Relaxed structures: ZrTa2C3

One point defect at a time was put into ZrTa2C3: C vacancy (next to 2 Ta and 4 Zr); Zr vacancy. The perfect cell has 30 atoms. Its lattice was held, and the atoms relaxed.

ZrTa2C3 (I4/mmm), relaxed in r2SCAN (VASP):
{"group": "I4/mmm", "cell": {"a": 3.213, "c": 13.604}, "sites": [["C", "2a", 0, 0, 0], ["C", "4e", 0, 0, 0.3298], ["Ta", "4e", 0, 0, 0.1664], ["Zr", "2b", 0, 0, 0.5]]}

A neutral C vacancy (next to 2 Ta and 4 Zr) in ZrTa2C3 (I4/mmm), 30-atom cell, relaxed in r2SCAN (VASP):
{"group": "I4/m", "cell": {"a": 7.186, "c": 13.604}, "sites": [["C", "4e", 0, 0, 0.3302], ["C", "8h", 0.0962, 0.6973, 0.5], ["C", "16i", 0.1012, 0.7006, 0.1699], ["Ta", "4e", 0, 0, 0.1787], ["Ta", "16i", 0.1074, 0.6925, 0.3329], ["Zr", "2b", 0, 0, 0.5], ["Zr", "8h", 0.1038, 0.6964, 0]]}

A neutral C vacancy (next to 2 Ta and 4 Zr) in ZrTa2C3 (I4/mmm), 30-atom cell, relaxed in PBEsol (VASP):
{"group": "I4/m", "cell": {"a": 7.137, "c": 13.521}, "sites": [["C", "4e", 0, 0, 0.3306], ["C", "8h", 0.0958, 0.6971, 0.5], ["C", "16i", 0.1007, 0.7009, 0.1695], ["Ta", "4e", 0, 0, 0.178], ["Ta", "16i", 0.105, 0.6939, 0.3332], ["Zr", "2b", 0, 0, 0.5], ["Zr", "8h", 0.1035, 0.6971, 0]]}

A neutral Zr vacancy in ZrTa2C3 (I4/mmm), 30-atom cell, relaxed in r2SCAN (VASP):
{"group": "I4/m", "cell": {"a": 7.186, "c": 13.604}, "sites": [["C", "2a", 0, 0, 0], ["C", "4e", 0, 0, 0.3277], ["C", "8h", 0.1008, 0.695, 0.5], ["C", "16i", 0.1017, 0.7, 0.1698], ["Ta", "4e", 0, 0, 0.1626], ["Ta", "16i", 0.0958, 0.705, 0.3363], ["Zr", "8h", 0.1107, 0.6973, 0]]}

A neutral Zr vacancy in ZrTa2C3 (I4/mmm), 30-atom cell, relaxed in PBEsol (VASP):
{"group": "I4/m", "cell": {"a": 7.137, "c": 13.521}, "sites": [["C", "2a", 0, 0, 0], ["C", "4e", 0, 0, 0.3288], ["C", "8h", 0.1007, 0.6965, 0.5], ["C", "16i", 0.1011, 0.7001, 0.1694], ["Ta", "4e", 0, 0, 0.163], ["Ta", "16i", 0.0966, 0.7043, 0.3358], ["Zr", "8h", 0.1097, 0.6975, 0]]}
